Relaxed structures: BaTiO3

Biaxial strain was applied to BaTiO3 in the (110) plane. Positive strain is tensile. The atoms and the rest of the lattice relaxed, so that the only stress is the imposed one.

BaTiO3 (Pm-3m), -3% biaxial strain in the (110) plane, relaxed in PBE (ABINIT):
{"group": "Cmmm", "cell": {"a": 5.511, "b": 5.783, "c": 3.897}, "sites": [["Ba", "2c", 0, 0.5, 0.5], ["O", "2d", 0, 0, 0.5], ["O", "4e", 0.25, 0.25, 0], ["Ti", "2a", 0, 0, 0]]}

BaTiO3 (Pm-3m), -1.5% biaxial strain in the (110) plane, relaxed in PBE (ABINIT):
{"group": "Cmmm", "cell": {"a": 5.596, "b": 5.731, "c": 3.957}, "sites": [["Ba", "2c", 0, 0.5, 0.5], ["O", "2d", 0, 0, 0.5], ["O", "4e", 0.25, 0.25, 0], ["Ti", "2a", 0, 0, 0]]}

BaTiO3 (Pm-3m), +1.5% biaxial strain in the (110) plane, relaxed in PBE (ABINIT):
{"group": "Cmmm", "cell": {"a": 5.635, "b": 5.766, "c": 4.078}, "sites": [["Ba", "2c", 0, 0.5, 0.5], ["O", "2d", 0, 0, 0.5], ["O", "4e", 0.25, 0.25, 0], ["Ti", "2a", 0, 0, 0]]}

BaTiO3 (Pm-3m), +3% biaxial strain in the (110) plane, relaxed in PBE (ABINIT):
{"group": "Cmmm", "cell": {"a": 5.591, "b": 5.852, "c": 4.138}, "sites": [["Ba", "2c", 0, 0.5, 0.5], ["O", "2d", 0, 0, 0.5], ["O", "4e", 0.25, 0.25, 0], ["Ti", "2a", 0, 0, 0]]}

BaTiO3 (Pm-3m), +3% biaxial strain in the (110) plane, other dimensions held, relaxed in PBE (ABINIT):
{"group": "Cmmm", "cell": {"a": 5.681, "b": 5.852, "c": 4.138}, "sites": [["Ba", "2c", 0, 0.5, 0.5], ["O", "2d", 0, 0, 0.5], ["O", "4e", 0.25, 0.25, 0], ["Ti", "2a", 0, 0, 0]]}
